Crystal record: Ti4Si3Ge (Pmmm)

The starting structure is that of TiSi (Pmm2), with 1/4 of the Si replaced by Ge in one ordered arrangement.

PBEsol: plane-wave DFT (GPAW), gave the structure
PET-OMat-S: machine-learned potential, relaxed for itself

Computing times, on virtual CPUs of a shared server
Method | k-points | One run
PBEsol (GPAW) | 9×2×8 | 3.7 min on 8 CPUs
PET-OMat-S | n/a | under 1 s on 1 CPU
One run is the wall time to compute the 16-atom cell from scratch, at fixed geometry with those k-points, plus any analysis of its bands, orbitals and charges, which differs between methods.

The density of states is a broadened average over interpolated bands, and can be 20% or more from the value at the Fermi level itself.

The crystal is orthorhombic (Pmmm). Its primitive cell in extended XYZ format, in Å:
16
Lattice="0 3.6287 0 15.1742 0 0 0 0 -4.213" pbc="T T T"
Si 5.706 0 -2.32
Si 1.911 0 -2.32
Si 5.71 1.814 -0.214
Si 13.263 0 -2.32
Si 9.468 0 -2.32
Si 9.465 1.814 -0.214
Ti 3.848 0 -0.214
Ti 3.833 1.814 -2.32
Ti 0 1.814 -2.32
Ti 0 0 -0.214
Ti 11.326 0 -0.214
Ti 11.341 1.814 -2.32
Ti 7.587 1.814 -2.32
Ti 7.587 0 -0.214
Ge 1.917 1.814 -0.214
Ge 13.257 1.814 -0.214

Property | Method and value
Formation energy (eV/atom) | PBEsol gives −0.586, PET-OMat-S gives −0.512
Volume per atom (Å³) | PBEsol gives 14.50, PET-OMat-S gives 15.05
Density of states within 0.4 eV of E_F (states/eV per atom) | PBEsol gives 0.60

It has no band gap in PBEsol, and the states at the Fermi level are mainly Ti d.

At 0 K, PET-OMat-S finds it unstable, with imaginary vibration at the zone centre (down to 69i cm⁻¹).